Relaxed structures: MgGeO3

In MgGeO3, a fraction x of the Ge atoms was replaced by Sn. Every composition used one cell of 10 atoms with 2 of these sites, and the atoms and the lattice relaxed.

Mg2SnGeO6 (R3), relaxed in r2SCAN (VASP):
{"group": "R3", "cell": {"a": 5.117, "c": 13.832}, "sites": [["Ge", "3a", 0, 0, 0.3484], ["Mg", "3a", 0, 0, 0.1419], ["Mg", "3a", 0, 0, 0.8567], ["O", "9b", 0.0368, 0.3374, 0.4142], ["O", "9b", 0.0461, 0.6723, 0.921], ["Sn", "3a", 0, 0, 0.6474]]}
